Relaxed structures: AmOCl

Films of AmOCl with (100) faces were cut to different thicknesses. Each has the bulk's composition, and bare surfaces. The in-plane lattice was held at the bulk's, and all atoms relaxed.

AmOCl (P4/nmm), spin-polarized, relaxed in PBEsol:
{"group": "P4/nmm", "origin": 2, "cell": {"a": 3.946, "c": 6.682}, "sites": [["Am", "2c", 0.25, 0.25, 0.8241], ["Cl", "2c", 0.25, 0.25, 0.3705], ["O", "2a", 0.25, 0.75, 0]]}

The (100) surface of AmOCl (P4/nmm), 3.9 Å film, spin-polarized, relaxed in PBEsol:
6
Lattice="3.9458 0 0 0 6.6814 0 0 0 14.973" pbc="T T F"
Cl 1.973 3.91 5.988
O 0 0.559 6.684
Am 1.973 1.415 7.362
Am 0 5.266 7.611
O 1.973 6.122 8.289
Cl 0 2.771 8.985

The (100) surface of AmOCl (P4/nmm), 5.9 Å film, spin-polarized, relaxed in PBEsol:
9
Lattice="3.9458 0 0 0 6.6814 0 0 0 16.946" pbc="T T F"
O 0 0.215 6.524
Cl 1.973 4.104 6.48
Am 1.973 1.155 6.654
Cl 0 2.46 8.473
Am 0 5.411 8.473
O 1.973 6.606 8.473
Am 1.973 1.155 10.292
O 0 0.215 10.422
Cl 1.973 4.104 10.466

The (100) surface of AmOCl (P4/nmm), 7.9 Å film, spin-polarized, relaxed in PBEsol:
12
Lattice="3.9458 0 0 0 6.6814 0 0 0 18.919" pbc="T T F"
Cl 1.973 4.246 6.437
O 0 0.394 6.528
Am 1.973 1.387 6.808
Am 0 5.57 8.24
O 1.973 0.047 8.514
Cl 0 2.536 8.591
Cl 1.973 4.145 10.328
O 0 6.635 10.405
Am 1.973 1.111 10.679
Am 0 5.294 12.111
O 1.973 6.288 12.391
Cl 0 2.435 12.482

The (100) surface of AmOCl (P4/nmm), 9.9 Å film, spin-polarized, relaxed in PBEsol:
15
Lattice="3.9458 0 0 0 6.6814 0 0 0 20.892" pbc="T T F"
O 0 0.274 6.515
Cl 1.973 4.11 6.472
Am 1.973 1.231 6.712
Am 0 5.451 8.357
O 1.973 6.624 8.466
Cl 0 2.453 8.591
Am 1.973 1.076 10.446
Cl 1.973 4.199 10.446
O 0 6.588 10.446
Cl 0 2.453 12.301
O 1.973 6.624 12.426
Am 0 5.451 12.535
Am 1.973 1.231 14.18
O 0 0.274 14.377
Cl 1.973 4.11 14.42
